Relaxed structures from a DFT study of Ba on Ge's site in GeSi (F-43m)

They can include metastable forms and reference structures, such as a clean host or a free molecule. Learned potentials proposed many of the starting structures, and made any amorphous part.

A periodic cell (BaGe26Si27, charge -2), relaxed in DD-RSH-CAM:
54
Lattice="-8.3202 0 8.3202 0 8.3202 8.3202 -8.3202 8.3202 0" pbc="T T T"
Ge -5.466 5.515 0.051
Ge -2.716 0.127 2.731
Ge -5.526 2.806 2.794
Ge -8.269 5.518 2.857
Si -6.916 7.049 4.12
Si -9.671 9.81 4.129
Si -4.162 4.255 4.158
Ge -2.799 2.808 5.523
Ge -0.052 5.496 5.459
Ge -11.121 5.619 5.521
Ge -5.55 5.644 5.547
Ge -8.339 8.375 5.534
Ge -5.599 0.13 5.61
Ge -8.377 2.808 5.608
Si -6.925 4.227 6.926
Si -9.718 6.979 6.922
Si -4.119 7.04 6.917
Si -6.913 9.743 6.92
Si -9.719 12.483 6.918
Si -12.512 9.809 6.971
Ge -11.03 2.804 8.263
Ge -2.855 5.498 8.265
Ge -8.317 5.603 8.324
Ge -11.107 8.374 8.302
Ge -5.529 8.367 8.343
Ge -8.317 11.107 8.322
Ba -8.33 15.399 8.307
Ge -5.617 2.797 8.38
Si -15.496 9.669 9.463
Si -9.715 4.226 9.716
Si -12.521 7.046 9.724
Si -6.912 6.97 9.728
Si -9.719 9.742 9.727
Si -4.126 9.801 9.677
Si -12.529 12.504 9.72
Si -6.921 12.498 9.72
Si -10.505 14.512 10.498
Ge -8.263 2.796 11.023
Ge -13.961 8.517 10.998
Ge -11.092 5.644 11.09
Ge -8.297 8.367 11.111
Ge -11.109 11.127 11.111
Ge -13.822 13.934 11.136
Si -15.239 12.503 12.427
Si -9.722 7.04 12.521
Si -12.477 9.706 12.482
Si -6.965 9.803 12.514
Si -9.722 12.515 12.523
Si -12.479 15.415 12.492
Ge -13.849 11.127 13.849
Ge -10.997 8.511 13.963
Si -14.461 14.51 14.451
Si -12.436 12.51 15.241
Si -9.472 9.687 15.486
